Tetragonal Ti4MnCu3 from first principles

The starting structure is a calculated one from the Alexandria database (agm005979979).

r2SCAN: meta-GGA DFT (our DFT code), gave the structure
HSE06: hybrid DFT (our DFT code), at the r2SCAN geometry
PBEsol: plane-wave DFT (VASP), relaxed for itself
MACE-MPA-0: machine-learned potential, relaxed for itself

Computing times, on virtual CPUs of a shared AMD EPYC server
Method | k-points | One run
r2SCAN (our DFT code) | 12×12×3 | 2.7 min on 1 CPU
r2SCAN (GPAW) | 12×12×3 | not given
PBEsol (VASP) | 12×12×3 | not given
MS0 (VASP) | 12×12×3 | not given
r2SCAN+rVV10 (our DFT code) | 12×12×3 | 86 s on 1 CPU
HSE06 (our DFT code) | 10×10×3 | 81 s on 12 CPUs
RPA@PBEsol (VASP) | n/a | not given
MACE-MPA-0 | n/a | under 1 s on 1 CPU
PBEsol+DMFT (w2dynamics) | 12×12×4 | not given
One run is the wall time to compute the 8-atom cell from scratch, at fixed geometry with those k-points, plus any analysis of its bands, orbitals and charges, which differs between methods. The RPA's time for a cell covers about twenty starts of its program, on the primitive cell and several k-meshes, which count as one run. DMFT's k-points and times are for primitive cells, which can have fewer atoms, and one run covers its bands and all the iterations of its loop.

r2SCAN tends to overstate a metal's moments. The formation energy's elemental references include antiferromagnetic fcc Mn. HSE06 tends to make a metal's bands too wide and its moments too large, so a GGA is often nearer to measurement. The density of states is a broadened average over interpolated bands, and can be 20% or more from the value at the Fermi level itself. Bulk Ti4MnCu3 was computed with parallel spins. At its relaxed geometry under PBEsol, one antiparallel start ends within 15 meV per magnetic atom, so the true order is left open. That test may not hold for r2SCAN, which finds much larger moments.

Property | r2SCAN | HSE06 | PBEsol | MACE-MPA-0
Formation energy (eV/atom) | −0.121 | n/a | −0.141 | −0.138
Spin moment per atom (μB) | 0.33 | 0.40 | 0.15 | n/a
Volume per atom (Å³) | 14.02 | n/a | 13.67 | 14.14
Bulk modulus (GPa) | n/a | n/a | n/a | 124
Density of states at E_F (states/eV per atom) | 0.70 | 0.38 | 1.01 | n/a

It has no band gap in r2SCAN. It has none in HSE06 either. Dynamical mean-field theory (PBEsol+DMFT in w2dynamics; U = 6 eV and J = 0.76 eV on Mn d; U = 3.7 eV and J = 0.57 eV on Ti d) describes the paramagnet at 600 K. Such results depend on U and J. The paramagnet is a metal whose quasiparticles are damped, so its mass enhancement is rough. It has a mass enhancement of 1.4 and no large unscreened d moment.

At 0 K, MACE-MPA-0 finds a vibration that is very soft or unstable. The RPA's numerical error is about 5 meV per atom in a crystal with a clear gap and 15 in one without (40 in a magnetic metal), or at times three times that, so it doesn't resolve smaller differences. Its formation energies count from magnetic elements whose own energies can be 0.1 to 0.2 eV per atom off. In RPA@PBEsol (VASP), at the r2SCAN geometry and so with some strain energy, this crystal's formation energy from the elements is −0.132 eV/atom.

The crystal is tetragonal (P4/mmm). Its primitive cell in extended XYZ format, in Å:
8
Lattice="3.0205 0 0 0 3.0205 0 0 0 12.2925" pbc="T T T"
Ti 0 0 1.415
Ti 0 0 10.877
Ti 0 0 4.581
Ti 0 0 7.711
Mn 1.51 1.51 0
Cu 1.51 1.51 6.146
Cu 1.51 1.51 2.953
Cu 1.51 1.51 9.339